Ge3S2Se (P21/m)

The starting structure is a calculated one from the Alexandria database (agm005832260).

How was it computed?
The geometry is from r2SCAN+rVV10 (our DFT code, 500 eV cutoff) under symmetry constraints. Values from rVV10 (our DFT code) and LDA (GPAW) follow a separate relaxation.

Computing times, on virtual CPUs of a shared AMD EPYC server
Method | k-points | One run
r2SCAN+rVV10 (our DFT code) | 5×7×2 | 66 s on 1 CPU
r2SCAN+rVV10 (VASP) | 5×7×2 | not given
rVV10 (our DFT code) | 5×7×2 | 44 s on 1 CPU
LDA (GPAW) | 5×7×2 | not given
TPSS (VASP) | 5×7×2 | not given
M11-L (VASP) | 5×7×2 | not given
HSE06 (our DFT code) | 3×4×1 | 50 s on 1 CPU
One run is the wall time to compute the 12-atom cell from scratch, at fixed geometry with those k-points, plus any analysis of its bands, orbitals and charges, which differs between methods. Semilocal runs correct the energies, forces and stresses of HSE06 (our DFT code) for a coarse k-mesh, and a single run's time leaves them out.

The formation energy's elemental references include the S8 molecule.

What does the calculation predict?
Property | Method and value
Formation energy (eV/atom) | r2SCAN+rVV10 gives −0.256, rVV10 gives −0.341, LDA gives −0.307
Bulk modulus (GPa) | rVV10 gives 31
Shear modulus (GPa) | rVV10 gives 17

What is known of its stability?
The polar vibrations of monochalcogenides of Ge, Sn or Pb are sensitive to the pseudopotential, the basis and, with a narrow gap or none, the k-mesh. Under one functional, two programs can differ on them by tens of cm⁻¹, and even on whether the cell is stable, so a difference between methods needn't come from the functional. At 0 K, rVV10 finds no imaginary vibration at the zone centre.

Where are the atoms?
{"space_group": "P21/m (No. 11)", "abc_angstrom": [5.785, 3.665, 12.428], "angles": [90, 98.83, 90], "sites": [["S", "2e", 0.2669, 0.25, 0.0508], ["S", "2e", 0.0527, 0.25, 0.3883], ["Ge", "2e", 0.1218, 0.75, 0.152], ["Ge", "2e", 0.2551, 0.75, 0.4933], ["Ge", "2e", 0.661, 0.25, 0.1685], ["Se", "2e", 0.4769, 0.25, 0.716]]}